Relaxed structures: ZnO

In ZnO, every Zn atom was replaced by Mg, Ni or Cd. Each began in the structure of ZnO, and the atoms and the lattice relaxed within its symmetry.

NiO (F-43m), held on the lattice of ZnO, spin-polarized, relaxed in PBEsol (VASP):
{"group": "F-43m", "cell": {"a": 4.559}, "sites": [["Ni", "4a", 0, 0, 0], ["O", "4c", 0.25, 0.25, 0.25]]}
